Hf2TiC2 (C2/m)

The starting structure is a calculated one from the Alexandria database (agm005830182).

Structure relaxed by r2SCAN in our DFT code. Also run on that structure: the hybrid HSE06 (our DFT code). Relaxed separately: PBEsol (our DFT code) and the machine-learned potential PET-OMat-S.

Computing times, on virtual CPUs of a shared Intel Xeon server
Method | k-points | One run
r2SCAN (our DFT code) | 8×8×5 | 2.2 min on 2 CPUs
r2SCAN (VASP) | 8×8×5 | not given
PBEsol (our DFT code) | 8×8×5 | 1.7 min on 2 CPUs
r2SCAN+SOC (our DFT code) | 8×8×5 | 3.3 min on 2 CPUs
HSE06 (our DFT code) | 8×8×5 | 2.6 min on 12 CPUs
PET-OMat-S | n/a | under 1 s on 1 CPU
One run is the wall time to compute the 10-atom cell from scratch, at fixed geometry with those k-points, plus any analysis of its bands, orbitals and charges, which differs between methods.

The formation energy's elemental references include diamond-cubic C. HSE06 tends to make a metal's bands too wide and its moments too large, so a GGA is often nearer to measurement. The density of states is a broadened average over interpolated bands, and can be 20% or more from the value at the Fermi level itself.

Property | Method and value
Formation energy (eV/atom) | r2SCAN gives −0.918, PBEsol gives −0.818, PET-OMat-S gives −0.805
Volume per atom (Å³) | r2SCAN gives 14.02, PBEsol gives 13.72, PET-OMat-S gives 14.10
Bulk modulus (GPa) | PET-OMat-S gives 172
Density of states at E_F (states/eV per atom) | r2SCAN gives 0.34, HSE06 gives 0.26, PBEsol gives 0.37
Highest phonon at Γ (cm⁻¹) | PBEsol gives 651, PET-OMat-S gives 626

It has no band gap in r2SCAN, and the states at the Fermi level are mainly Ti d and Hf d. It has none in HSE06 either.

At 0 K, PBEsol finds no imaginary vibration at the zone centre.

{"space_group": "C2/m (No. 12)", "abc_angstrom": [10.292, 4.619, 6.375], "angles": [90, 112.35, 90], "sites": [["C", "4i", 0.1709, 0, 0.0887], ["C", "4i", 0.5043, 0, 0.2619], ["Ti", "4i", 0.3469, 0, 0.4048], ["Hf", "4i", 0.016, 0, 0.251], ["Hf", "4i", 0.6682, 0, 0.0861]]}